Relaxed structures: TaNbC2

In TaNbC2, every Nb atom was replaced by Ti, Zr or Mo. Each began in the structure of TaNbC2, and the atoms and the lattice relaxed within its symmetry.

TaNbC2 (P-6), relaxed in SOGGA (VASP):
{"group": "P-6", "cell": {"a": 5.218, "c": 6.016}, "sites": [["C", "6l", 0.0769, 0.3334, 0.2521], ["Nb", "1a", 0, 0, 0], ["Nb", "1c", "1/3", "2/3", 0], ["Nb", "1d", "1/3", "2/3", 0.5], ["Ta", "1b", 0, 0, 0.5], ["Ta", "2i", "2/3", "1/3", 0.2371]]}

TaNbC2 (P-6), relaxed in SCAN (VASP):
{"group": "P-6", "cell": {"a": 5.322, "c": 6.004}, "sites": [["C", "6l", 0.0618, 0.3315, 0.2562], ["Nb", "1a", 0, 0, 0], ["Nb", "1c", "1/3", "2/3", 0], ["Nb", "1d", "1/3", "2/3", 0.5], ["Ta", "1b", 0, 0, 0.5], ["Ta", "2i", "2/3", "1/3", 0.2288]]}

TaTiC2 (P-6m2), unstable to distortion according to a learned potential, relaxed in r2SCAN (our DFT code):
{"group": "P-6m2", "cell": {"a": 4.892, "c": 6.339}, "sites": [["C", "6n", 0.1689, 0.3378, 0.2473], ["Ta", "1b", 0, 0, 0.5], ["Ta", "2i", "2/3", "1/3", 0.2469], ["Ti", "1a", 0, 0, 0], ["Ti", "1c", "1/3", "2/3", 0], ["Ti", "1d", "1/3", "2/3", 0.5]]}

TaTiC2 (P-6m2), unstable to distortion according to a learned potential, relaxed in PBEsol (our DFT code):
{"group": "P-6m2", "cell": {"a": 4.818, "c": 6.38}, "sites": [["C", "6n", 0.1694, 0.3387, 0.2471], ["Ta", "1b", 0, 0, 0.5], ["Ta", "2i", "2/3", "1/3", 0.2462], ["Ti", "1a", 0, 0, 0], ["Ti", "1c", "1/3", "2/3", 0], ["Ti", "1d", "1/3", "2/3", 0.5]]}

TaTiC2 (P-6m2), unstable to distortion according to a learned potential, relaxed in WC (GPAW):
{"group": "P-6m2", "cell": {"a": 4.831, "c": 6.389}, "sites": [["C", "6n", 0.1693, 0.3386, 0.2471], ["Ta", "1b", 0, 0, 0.5], ["Ta", "2i", "2/3", "1/3", 0.2459], ["Ti", "1a", 0, 0, 0], ["Ti", "1c", "1/3", "2/3", 0], ["Ti", "1d", "1/3", "2/3", 0.5]]}

TaTiC2 (P-6m2), unstable to distortion according to a learned potential, relaxed in SOGGA (VASP):
{"group": "P-6m2", "cell": {"a": 4.796, "c": 6.394}, "sites": [["C", "6n", 0.1696, 0.3391, 0.2469], ["Ta", "1b", 0, 0, 0.5], ["Ta", "2i", "2/3", "1/3", 0.2461], ["Ti", "1a", 0, 0, 0], ["Ti", "1c", "1/3", "2/3", 0], ["Ti", "1d", "1/3", "2/3", 0.5]]}

TaTiC2 (P-6m2), unstable to distortion according to a learned potential, relaxed in SCAN (VASP):
{"group": "P-6m2", "cell": {"a": 4.874, "c": 6.348}, "sites": [["C", "6n", 0.1688, 0.3376, 0.2478], ["Ta", "1b", 0, 0, 0.5], ["Ta", "2i", "2/3", "1/3", 0.2463], ["Ti", "1a", 0, 0, 0], ["Ti", "1c", "1/3", "2/3", 0], ["Ti", "1d", "1/3", "2/3", 0.5]]}

TaZrC2 (P-6), unstable to distortion according to a learned potential, relaxed in r2SCAN (our DFT code):
{"group": "P-6", "cell": {"a": 5.523, "c": 6.139}, "sites": [["C", "6l", 0.0361, 0.3234, 0.2654], ["Ta", "1b", 0, 0, 0.5], ["Ta", "2i", "2/3", "1/3", 0.2251], ["Zr", "1a", 0, 0, 0], ["Zr", "1c", "1/3", "2/3", 0], ["Zr", "1d", "1/3", "2/3", 0.5]]}

TaZrC2 (P-6), unstable to distortion according to a learned potential, relaxed in PBEsol (our DFT code):
{"group": "P-6", "cell": {"a": 5.451, "c": 6.125}, "sites": [["C", "6l", 0.0431, 0.3243, 0.2634], ["Ta", "1b", 0, 0, 0.5], ["Ta", "2i", "2/3", "1/3", 0.2265], ["Zr", "1a", 0, 0, 0], ["Zr", "1c", "1/3", "2/3", 0], ["Zr", "1d", "1/3", "2/3", 0.5]]}

TaZrC2 (P-6), unstable to distortion according to a learned potential, relaxed in WC (GPAW):
{"group": "P-6", "cell": {"a": 5.456, "c": 6.126}, "sites": [["C", "6l", 0.0436, 0.3247, 0.2631], ["Ta", "1b", 0, 0, 0.5], ["Ta", "2i", "2/3", "1/3", 0.2266], ["Zr", "1a", 0, 0, 0], ["Zr", "1c", "1/3", "2/3", 0], ["Zr", "1d", "1/3", "2/3", 0.5]]}

TaZrC2 (P-6), unstable to distortion according to a learned potential, relaxed in SOGGA (VASP):
{"group": "P-6", "cell": {"a": 5.428, "c": 6.134}, "sites": [["C", "6l", 0.0459, 0.3246, 0.2629], ["Ta", "1b", 0, 0, 0.5], ["Ta", "2i", "2/3", "1/3", 0.2264], ["Zr", "1a", 0, 0, 0], ["Zr", "1c", "1/3", "2/3", 0], ["Zr", "1d", "1/3", "2/3", 0.5]]}

TaZrC2 (P-6), unstable to distortion according to a learned potential, relaxed in SCAN (VASP):
{"group": "P-6", "cell": {"a": 5.507, "c": 6.131}, "sites": [["C", "6l", 0.0351, 0.3229, 0.2663], ["Ta", "1b", 0, 0, 0.5], ["Ta", "2i", "2/3", "1/3", 0.223], ["Zr", "1a", 0, 0, 0], ["Zr", "1c", "1/3", "2/3", 0], ["Zr", "1d", "1/3", "2/3", 0.5]]}

TaMoC2 (P-6), relaxed in PBEsol (our DFT code):
{"group": "P-6", "cell": {"a": 5.201, "c": 5.789}, "sites": [["C", "6l", 0.0684, 0.337, 0.2449], ["Mo", "1a", 0, 0, 0], ["Mo", "1c", "1/3", "2/3", 0], ["Mo", "1d", "1/3", "2/3", 0.5], ["Ta", "1b", 0, 0, 0.5], ["Ta", "2i", "2/3", "1/3", 0.2509]]}

TaMoC2 (P-6), relaxed in WC (GPAW):
{"group": "P-6", "cell": {"a": 5.212, "c": 5.795}, "sites": [["C", "6l", 0.068, 0.3371, 0.2447], ["Mo", "1a", 0, 0, 0], ["Mo", "1c", "1/3", "2/3", 0], ["Mo", "1d", "1/3", "2/3", 0.5], ["Ta", "1b", 0, 0, 0.5], ["Ta", "2i", "2/3", "1/3", 0.251]]}

TaMoC2 (P-6), relaxed in SOGGA (VASP):
{"group": "P-6", "cell": {"a": 5.186, "c": 5.787}, "sites": [["C", "6l", 0.0699, 0.3372, 0.2448], ["Mo", "1a", 0, 0, 0], ["Mo", "1c", "1/3", "2/3", 0], ["Mo", "1d", "1/3", "2/3", 0.5], ["Ta", "1b", 0, 0, 0.5], ["Ta", "2i", "2/3", "1/3", 0.2508]]}

TaMoC2 (P-6), relaxed in SCAN (VASP):
{"group": "P-6", "cell": {"a": 5.232, "c": 5.797}, "sites": [["C", "6l", 0.0642, 0.3362, 0.2456], ["Mo", "1a", 0, 0, 0], ["Mo", "1c", "1/3", "2/3", 0], ["Mo", "1d", "1/3", "2/3", 0.5], ["Ta", "1b", 0, 0, 0.5], ["Ta", "2i", "2/3", "1/3", 0.2511]]}

TaMoC2 (P-6), held on the lattice of TaNbC2, relaxed in r2SCAN (our DFT code):
{"group": "P-6", "cell": {"a": 5.31, "c": 6.004}, "sites": [["C", "6l", 0.0637, 0.3364, 0.2449], ["Mo", "1a", 0, 0, 0], ["Mo", "1c", "1/3", "2/3", 0], ["Mo", "1d", "1/3", "2/3", 0.5], ["Ta", "1b", 0, 0, 0.5], ["Ta", "2i", "2/3", "1/3", 0.2511]]}

TaMoC2 (P-6), held on the lattice of TaNbC2, relaxed in PBEsol (our DFT code):
{"group": "P-6", "cell": {"a": 5.248, "c": 6.003}, "sites": [["C", "6l", 0.0678, 0.3367, 0.2448], ["Mo", "1a", 0, 0, 0], ["Mo", "1c", "1/3", "2/3", 0], ["Mo", "1d", "1/3", "2/3", 0.5], ["Ta", "1b", 0, 0, 0.5], ["Ta", "2i", "2/3", "1/3", 0.251]]}

TaMoC2 (P-6), held on the lattice of TaNbC2, relaxed in WC (GPAW):
{"group": "P-6", "cell": {"a": 5.255, "c": 6.002}, "sites": [["C", "6l", 0.0675, 0.3367, 0.2447], ["Mo", "1a", 0, 0, 0], ["Mo", "1c", "1/3", "2/3", 0], ["Mo", "1d", "1/3", "2/3", 0.5], ["Ta", "1b", 0, 0, 0.5], ["Ta", "2i", "2/3", "1/3", 0.2511]]}

TaMoC2 (P-6), held on the lattice of TaNbC2, relaxed in SOGGA (VASP):
{"group": "P-6", "cell": {"a": 5.218, "c": 6.016}, "sites": [["C", "6l", 0.07, 0.3368, 0.2447], ["Mo", "1a", 0, 0, 0], ["Mo", "1c", "1/3", "2/3", 0], ["Mo", "1d", "1/3", "2/3", 0.5], ["Ta", "1b", 0, 0, 0.5], ["Ta", "2i", "2/3", "1/3", 0.2508]]}

TaMoC2 (P-6), held on the lattice of TaNbC2, relaxed in SCAN (VASP):
{"group": "P-6", "cell": {"a": 5.322, "c": 6.004}, "sites": [["C", "6l", 0.0618, 0.336, 0.2455], ["Mo", "1a", 0, 0, 0], ["Mo", "1c", "1/3", "2/3", 0], ["Mo", "1d", "1/3", "2/3", 0.5], ["Ta", "1b", 0, 0, 0.5], ["Ta", "2i", "2/3", "1/3", 0.2512]]}
